Relaxed structures: CaPdO3

In CaPdO3, every Ca atom was replaced by Sr or Ba. Each began in the structure of CaPdO3, and the atoms and the lattice relaxed within its symmetry.

CaPdO3 (P6322), relaxed in SG4 (VASP):
{"group": "P6_322", "cell": {"a": 5.405, "c": 5.311}, "sites": [["Ca", "2d", "1/3", "2/3", 0.75], ["O", "6g", 0, 0.2782, 0], ["Pd", "2b", 0, 0, 0.25]]}

CaPdO3 (P6322), relaxed in LDA (Quantum ESPRESSO):
{"group": "P6_322", "cell": {"a": 5.308, "c": 5.299}, "sites": [["Ca", "2d", "1/3", "2/3", 0.75], ["O", "6g", 0, 0.2817, 0], ["Pd", "2b", 0, 0, 0.25]]}

SrPdO3 (P6322), relaxed in PBEsol (VASP):
{"group": "P6_322", "cell": {"a": 5.673, "c": 5.381}, "sites": [["O", "6g", 0, 0.2632, 0], ["Pd", "2b", 0, 0, 0.25], ["Sr", "2d", "1/3", "2/3", 0.75]]}

SrPdO3 (P6322), relaxed in SG4 (VASP):
{"group": "P6_322", "cell": {"a": 5.685, "c": 5.378}, "sites": [["O", "6g", 0, 0.2628, 0], ["Pd", "2b", 0, 0, 0.25], ["Sr", "2d", "1/3", "2/3", 0.75]]}

SrPdO3 (P6322), relaxed in LDA (Quantum ESPRESSO):
{"group": "P6_322", "cell": {"a": 5.588, "c": 5.367}, "sites": [["O", "6g", 0, 0.2657, 0], ["Pd", "2b", 0, 0, 0.25], ["Sr", "2d", "1/3", "2/3", 0.75]]}

BaPdO3 (P6322), relaxed in PBEsol (VASP):
{"group": "P6_322", "cell": {"a": 5.945, "c": 5.437}, "sites": [["Ba", "2d", "1/3", "2/3", 0.75], ["O", "6g", 0, 0.2499, 0], ["Pd", "2b", 0, 0, 0.25]]}

BaPdO3 (P6322), relaxed in SG4 (VASP):
{"group": "P6_322", "cell": {"a": 5.954, "c": 5.435}, "sites": [["Ba", "2d", "1/3", "2/3", 0.75], ["O", "6g", 0, 0.2497, 0], ["Pd", "2b", 0, 0, 0.25]]}

BaPdO3 (P6322), relaxed in LDA (Quantum ESPRESSO):
{"group": "P6_322", "cell": {"a": 5.907, "c": 5.427}, "sites": [["Ba", "2d", "1/3", "2/3", 0.75], ["O", "6g", 0, 0.25, 0], ["Pd", "2b", 0, 0, 0.25]]}

BaPdO3 (P6322), held on the lattice of CaPdO3, relaxed in HSE06 (VASP):
{"group": "P6_322", "cell": {"a": 5.448, "c": 5.278}, "sites": [["Ba", "2d", "1/3", "2/3", 0.75], ["O", "6g", 0, 0.2618, 0], ["Pd", "2b", 0, 0, 0.25]]}

BaPdO3 (P6322), held on the lattice of CaPdO3, relaxed in PBEsol (VASP):
{"group": "P6_322", "cell": {"a": 5.393, "c": 5.314}, "sites": [["Ba", "2d", "1/3", "2/3", 0.75], ["O", "6g", 0, 0.2649, 0], ["Pd", "2b", 0, 0, 0.25]]}

BaPdO3 (P6322), held on the lattice of CaPdO3, relaxed in SG4 (VASP):
{"group": "P6_322", "cell": {"a": 5.405, "c": 5.311}, "sites": [["Ba", "2d", "1/3", "2/3", 0.75], ["O", "6g", 0, 0.2647, 0], ["Pd", "2b", 0, 0, 0.25]]}

BaPdO3 (P6322), held on the lattice of CaPdO3, relaxed in LDA (Quantum ESPRESSO):
{"group": "P6_322", "cell": {"a": 5.308, "c": 5.299}, "sites": [["Ba", "2d", "1/3", "2/3", 0.75], ["O", "6g", 0, 0.2659, 0], ["Pd", "2b", 0, 0, 0.25]]}
